Relaxed structures: Pt2PdNiSi4

In Pt2PdNiSi4, one Ni atom in 4 was replaced by Fe or Cu. All runs used one cell of 32 atoms, in which the atoms and the lattice relaxed.

Fe substituting for Ni in Pt2PdNiSi4 (Pm), 1 in 4, relaxed in PBE:
32
Lattice="-5.4703 0 -5.9897 5.4881 0 -6.0068 5.4792 -7.0447 -0.0085" pbc="T T T"
Pt 2.711 -5.284 -10.185
Pt 2.735 -1.783 -10.195
Si 6.394 -7.034 -9.58
Si 0.936 -3.53 -9.528
Si 4.592 -5.284 -8.635
Si -0.927 -1.76 -8.595
Pt 2.758 -7.014 -7.82
Pt 8.209 -7.042 -7.85
Pt 2.758 -3.553 -7.82
Pd 0.025 -3.494 -7.104
Pd 5.501 -3.522 -7.111
Pd 0.021 -0.001 -7.103
Si 7.214 -5.284 -6.46
Si 1.758 -1.759 -6.453
Si 1.686 -5.284 -6.407
Si 9.31 -7.012 -5.467
Si -1.648 -3.555 -5.45
Si 3.792 -3.519 -5.473
Si -1.687 -0.003 -5.464
Fe -0.012 -5.284 -4.792
Ni 5.469 -5.284 -4.835
Ni 5.48 -1.795 -4.838
Ni 0.001 -1.728 -4.83
Pt 2.735 -5.284 -4.191
Pt 2.726 -1.739 -4.197
Si 0.906 -3.534 -3.573
Si 6.407 -7.037 -3.538
Si 4.541 -5.284 -2.586
Si -0.935 -1.762 -2.597
Pt 2.721 -3.525 -1.843
Pd 0.016 -0.028 -1.106
Si 1.749 -1.764 -0.455

Cu substituting for Ni in Pt2PdNiSi4 (Pm), 1 in 4, relaxed in PBE:
32
Lattice="-5.5047 0 -5.9818 5.5036 0 -5.9814 5.5042 -7.1103 0.0002" pbc="T T T"
Pt 2.754 -5.333 -10.166
Pt 2.731 -1.765 -10.149
Si 0.927 -3.546 -9.528
Si 0.928 -0.021 -9.478
Si -0.932 -1.783 -8.562
Si 4.561 -5.333 -8.539
Pt 2.754 -3.538 -7.819
Pt -2.75 -0.017 -7.82
Pt 2.747 0 -7.802
Pd 0.011 -3.576 -7.083
Pd 5.52 -3.55 -7.053
Pd 0.016 -0.006 -7.053
Si 1.797 -5.333 -6.479
Si 7.243 -5.333 -6.424
Si 1.725 -1.79 -6.428
Si -1.746 -3.518 -5.472
Si 3.758 -0.037 -5.472
Si 3.799 -7.11 -5.442
Si 3.799 -3.556 -5.442
Cu -0.014 -5.333 -4.864
Ni 5.502 -5.333 -4.8
Ni -0.014 -1.801 -4.81
Ni 5.491 -1.754 -4.809
Pt 2.723 -5.333 -4.183
Pt 2.731 -1.79 -4.167
Si 0.929 -3.534 -3.496
Si 0.928 -0.01 -3.546
Si 4.562 -5.333 -2.591
Si -0.932 -1.772 -2.581
Pt 2.748 -3.555 -1.82
Pd 5.516 -7.089 -1.102
Si 1.725 -1.766 -0.446
